Relaxed structures: KMnS2

A uniaxial stress strained KMnS2 along [100]. Positive strain is tensile. Indices refer to the conventional cell of the ordered crystal (C2/c). The atoms and the rest of the lattice relaxed, so that the only stress is the imposed one.

KMnS2 (C2/c), -0.8% uniaxial strain along [100], spin-polarized, relaxed in PBE (VASP):
{"group": "C2/c", "cell": {"a": 7.06, "b": 11.527, "c": 5.244, "beta": 111.71}, "sites": [["K", "4e", 0, 0.3561, 0.25], ["Mn", "4e", 0, 0.0014, 0.75], ["S", "8f", 0.1898, 0.106, 0.0975]]}

KMnS2 (C2/c), +0.8% uniaxial strain along [100], spin-polarized, relaxed in PBE (VASP):
{"group": "C2/c", "cell": {"a": 7.174, "b": 11.461, "c": 5.241, "beta": 112.03}, "sites": [["K", "4e", 0, 0.3564, 0.75], ["Mn", "4e", 0, 0.0013, 0.25], ["S", "8f", 0.1883, 0.1062, 0.5993]]}

KMnS2 (C2/c), +1.6% uniaxial strain along [100], spin-polarized, relaxed in PBE (VASP):
{"group": "C2/c", "cell": {"a": 7.231, "b": 11.429, "c": 5.24, "beta": 112.22}, "sites": [["K", "4e", 0, 0.3564, 0.75], ["Mn", "4e", 0, 0.0012, 0.25], ["S", "8f", 0.1876, 0.1063, 0.6002]]}

KMnS2 (C2/c), +1.6% uniaxial strain along [100], other dimensions held, spin-polarized, relaxed in PBE (VASP):
{"group": "C2/c", "cell": {"a": 7.231, "b": 11.494, "c": 5.253, "beta": 112.17}, "sites": [["K", "4e", 0, 0.3563, 0.75], ["Mn", "4e", 0, 0.0012, 0.25], ["S", "8f", 0.1872, 0.1057, 0.5997]]}
